Relaxed structures: K2NaLiTe2

One point defect at a time was put into K2NaLiTe2: Li vacancy; Na-on-Li antisite; Li-on-Na antisite. The perfect cell has 48 atoms. Its lattice was held, and the atoms relaxed.

K2NaLiTe2 (P-4m2), relaxed in r2SCAN:
{"group": "P-4m2", "cell": {"a": 4.956, "c": 7.999}, "sites": [["K", "2g", 0, 0.5, 0.6582], ["Li", "1b", 0.5, 0.5, 0], ["Na", "1a", 0, 0, 0], ["Te", "2g", 0, 0.5, 0.2138]]}

K2NaLiTe2 (P-4m2), relaxed in r2SCAN+D3(BJ)-ATM:
{"group": "P-4m2", "cell": {"a": 4.914, "c": 7.932}, "sites": [["K", "2g", 0, 0.5, 0.6582], ["Li", "1b", 0.5, 0.5, 0], ["Na", "1a", 0, 0, 0], ["Te", "2g", 0, 0.5, 0.2148]]}

A neutral Li vacancy in K2NaLiTe2 (P-4m2), 48-atom cell, relaxed in r2SCAN:
{"group": "I-42m", "cell": {"a": 14.017, "c": 15.999}, "sites": [["K", "8i", 0.1169, 0.1169, 0.1674], ["K", "8i", 0.1285, 0.1285, 0.6673], ["K", "16j", 0.1216, 0.3729, 0.3276], ["Li", "2b", 0, 0, 0.5], ["Li", "4c", 0, 0.5, 0], ["Li", "8i", 0.2496, 0.2496, 0.9963], ["Na", "8f", 0, 0.2401, 0], ["Na", "8g", 0, 0.2507, 0.5], ["Te", "8i", 0.1225, 0.1225, 0.3929], ["Te", "8i", 0.1359, 0.1359, 0.884], ["Te", "16j", 0.1233, 0.3728, 0.1046]]}

A neutral Li vacancy in K2NaLiTe2 (P-4m2), 48-atom cell, relaxed in PBEsol:
{"group": "I-42m", "cell": {"a": 13.849, "c": 15.921}, "sites": [["K", "8i", 0.1171, 0.1171, 0.169], ["K", "8i", 0.1287, 0.1287, 0.667], ["K", "16j", 0.1214, 0.373, 0.3274], ["Li", "2b", 0, 0, 0.5], ["Li", "4c", 0, 0.5, 0], ["Li", "8i", 0.2496, 0.2496, 0.9962], ["Na", "8f", 0, 0.2382, 0], ["Na", "8g", 0, 0.2511, 0.5], ["Te", "8i", 0.1225, 0.1225, 0.3924], ["Te", "8i", 0.1363, 0.1363, 0.8821], ["Te", "16j", 0.123, 0.3722, 0.1051]]}

A neutral Li vacancy in K2NaLiTe2 (P-4m2), 48-atom cell, relaxed in r2SCAN+D3(BJ)-ATM:
{"group": "I-42m", "cell": {"a": 13.899, "c": 15.864}, "sites": [["K", "8i", 0.1171, 0.1171, 0.1674], ["K", "8i", 0.1284, 0.1284, 0.6671], ["K", "16j", 0.1213, 0.3731, 0.3276], ["Li", "2b", 0, 0, 0.5], ["Li", "4c", 0, 0.5, 0], ["Li", "8i", 0.2496, 0.2496, 0.9966], ["Na", "8f", 0, 0.2397, 0], ["Na", "8g", 0, 0.2508, 0.5], ["Te", "8i", 0.1227, 0.1227, 0.3924], ["Te", "8i", 0.1356, 0.1356, 0.8835], ["Te", "16j", 0.1233, 0.3726, 0.1051]]}

A neutral Na-on-Li antisite in K2NaLiTe2 (P-4m2), 48-atom cell, relaxed in r2SCAN:
{"group": "I-42m", "cell": {"a": 14.017, "c": 15.999}, "sites": [["K", "8i", 0.1256, 0.1256, 0.6691], ["K", "8i", 0.126, 0.126, 0.1736], ["K", "16j", 0.1234, 0.3747, 0.3287], ["Li", "2b", 0, 0, 0.5], ["Li", "4c", 0, 0.5, 0], ["Li", "8i", 0.2495, 0.2495, 0.4988], ["Na", "2a", 0, 0, 0], ["Na", "8f", 0, 0.25, 0], ["Na", "8g", 0, 0.2504, 0.5], ["Te", "8i", 0.1245, 0.1245, 0.3938], ["Te", "8i", 0.1298, 0.1298, 0.8892], ["Te", "16j", 0.1248, 0.3747, 0.1067]]}

A neutral Na-on-Li antisite in K2NaLiTe2 (P-4m2), 48-atom cell, relaxed in PBEsol:
{"group": "I-42m", "cell": {"a": 13.849, "c": 15.921}, "sites": [["K", "8i", 0.1256, 0.1256, 0.6692], ["K", "8i", 0.126, 0.126, 0.1741], ["K", "16j", 0.1232, 0.3746, 0.3284], ["Li", "2b", 0, 0, 0.5], ["Li", "4c", 0, 0.5, 0], ["Li", "8i", 0.2494, 0.2494, 0.4989], ["Na", "2a", 0, 0, 0], ["Na", "8f", 0, 0.2497, 0], ["Na", "8g", 0, 0.2505, 0.5], ["Te", "8i", 0.1245, 0.1245, 0.393], ["Te", "8i", 0.1303, 0.1303, 0.888], ["Te", "16j", 0.1247, 0.3746, 0.1075]]}

A neutral Na-on-Li antisite in K2NaLiTe2 (P-4m2), 48-atom cell, relaxed in r2SCAN+D3(BJ)-ATM:
{"group": "I-42m", "cell": {"a": 13.899, "c": 15.864}, "sites": [["K", "8i", 0.1256, 0.1256, 0.6688], ["K", "8i", 0.1258, 0.1258, 0.1735], ["K", "16j", 0.1233, 0.3746, 0.3287], ["Li", "2b", 0, 0, 0.5], ["Li", "4c", 0, 0.5, 0], ["Li", "8i", 0.2495, 0.2495, 0.4989], ["Na", "2a", 0, 0, 0], ["Na", "8f", 0, 0.2498, 0], ["Na", "8g", 0, 0.2505, 0.5], ["Te", "8i", 0.1245, 0.1245, 0.3933], ["Te", "8i", 0.1298, 0.1298, 0.8885], ["Te", "16j", 0.1247, 0.3746, 0.1072]]}

A neutral Li-on-Na antisite in K2NaLiTe2 (P-4m2), 48-atom cell, relaxed in r2SCAN:
{"group": "I-42m", "cell": {"a": 14.017, "c": 15.999}, "sites": [["K", "8i", 0.1245, 0.1245, 0.3268], ["K", "8i", 0.1247, 0.1247, 0.8317], ["K", "16j", 0.1241, 0.3739, 0.1703], ["Li", "2a", 0, 0, 0], ["Li", "8f", 0, 0.2467, 0], ["Li", "8g", 0, 0.2499, 0.5], ["Na", "2b", 0, 0, 0.5], ["Na", "4c", 0, 0.5, 0], ["Na", "8i", 0.2496, 0.2496, 0], ["Te", "8i", 0.12, 0.12, 0.1009], ["Te", "8i", 0.1254, 0.8746, 0.3924], ["Te", "16j", 0.1246, 0.3745, 0.3928]]}

A neutral Li-on-Na antisite in K2NaLiTe2 (P-4m2), 48-atom cell, relaxed in PBEsol:
{"group": "I-42m", "cell": {"a": 13.849, "c": 15.921}, "sites": [["K", "8i", 0.1245, 0.1245, 0.3263], ["K", "8i", 0.1247, 0.1247, 0.8317], ["K", "16j", 0.1241, 0.3738, 0.1706], ["Li", "2a", 0, 0, 0], ["Li", "8f", 0, 0.2469, 0], ["Li", "8g", 0, 0.2498, 0.5], ["Na", "2b", 0, 0, 0.5], ["Na", "4c", 0, 0.5, 0], ["Na", "8i", 0.2496, 0.2496, 0.0001], ["Te", "8i", 0.1196, 0.8804, 0.8988], ["Te", "8i", 0.1253, 0.1253, 0.6086], ["Te", "16j", 0.1245, 0.3744, 0.392]]}

A neutral Li-on-Na antisite in K2NaLiTe2 (P-4m2), 48-atom cell, relaxed in r2SCAN+D3(BJ)-ATM:
{"group": "I-42m", "cell": {"a": 13.899, "c": 15.864}, "sites": [["K", "8i", 0.1245, 0.1245, 0.3265], ["K", "8i", 0.1248, 0.1248, 0.8316], ["K", "16j", 0.1241, 0.3737, 0.1702], ["Li", "2a", 0, 0, 0], ["Li", "8f", 0, 0.247, 0], ["Li", "8g", 0, 0.2498, 0.5], ["Na", "2b", 0, 0, 0.5], ["Na", "4c", 0, 0.5, 0], ["Na", "8i", 0.2496, 0.2496, 0], ["Te", "8i", 0.12, 0.12, 0.1014], ["Te", "8i", 0.1253, 0.1253, 0.6082], ["Te", "16j", 0.1246, 0.3745, 0.3923]]}
